Relaxed structures: CoNi3Al4

In CoNi3Al4, one Al atom in 16 was replaced by B, Si or Sn. All runs used one cell of 32 atoms, in which the atoms and the lattice relaxed.

B substituting for Al in CoNi3Al4 (Im-3m), 1 in 16, relaxed in PBEsol:
{"group": "R-3m", "cell": {"a": 8.027, "c": 19.606}, "sites": [["Al", "3b", 0, 0, 0.5], ["Al", "6c", 0, 0, 0.249], ["Al", "9d", 0, 0.5, 0.5], ["Al", "9e", 0, 0.5, 0], ["Al", "18h", 0.0043, 0.5021, 0.2494], ["B", "3a", 0, 0, 0], ["Co", "6c", 0, 0, 0.1134], ["Co", "6c", 0, 0, 0.3726], ["Ni", "18h", 0.0014, 0.5007, 0.8749], ["Ni", "18h", 0.0169, 0.5084, 0.6275]]}

Si substituting for Al in CoNi3Al4 (Im-3m), 1 in 16, spin-polarized, relaxed in PBEsol:
{"group": "R-3m", "cell": {"a": 8.061, "c": 19.725}, "sites": [["Al", "3b", 0, 0, 0.5], ["Al", "6c", 0, 0, 0.2498], ["Al", "9d", 0, 0.5, 0.5], ["Al", "9e", 0, 0.5, 0], ["Al", "18h", 0.0025, 0.5013, 0.2495], ["Co", "6c", 0, 0, 0.1211], ["Co", "6c", 0, 0, 0.3744], ["Ni", "18h", 0.0009, 0.5004, 0.875], ["Ni", "18h", 0.0072, 0.5036, 0.6259], ["Si", "3a", 0, 0, 0]]}

Sn substituting for Al in CoNi3Al4 (Im-3m), 1 in 16, spin-polarized, relaxed in PBEsol:
{"group": "R-3m", "cell": {"a": 8.125, "c": 19.907}, "sites": [["Al", "3b", 0, 0, 0.5], ["Al", "6c", 0, 0, 0.2499], ["Al", "9d", 0, 0.5, 0.5], ["Al", "9e", 0, 0.5, 0], ["Al", "18h", 0.0045, 0.5023, 0.2489], ["Co", "6c", 0, 0, 0.1274], ["Co", "6c", 0, 0, 0.3753], ["Ni", "18h", 0.0002, 0.5001, 0.1249], ["Ni", "18h", 0.0084, 0.5042, 0.376], ["Sn", "3a", 0, 0, 0]]}
